Relaxed structures: WMoP2Br2

Hydrostatic pressure was applied to WMoP2Br2. The atoms and the lattice relaxed at each pressure.

WMoP2Br2 (P-6m2), at 1.5 GPa, relaxed in rev-vdW-DF2 (Quantum ESPRESSO):
{"group": "P-6m2", "cell": {"a": 3.206, "c": 12.301}, "sites": [["Br", "2i", "2/3", "1/3", 0.3474], ["Mo", "1b", 0, 0, 0.5], ["P", "2g", 0, 0, 0.131], ["W", "1e", "2/3", "1/3", 0]]}
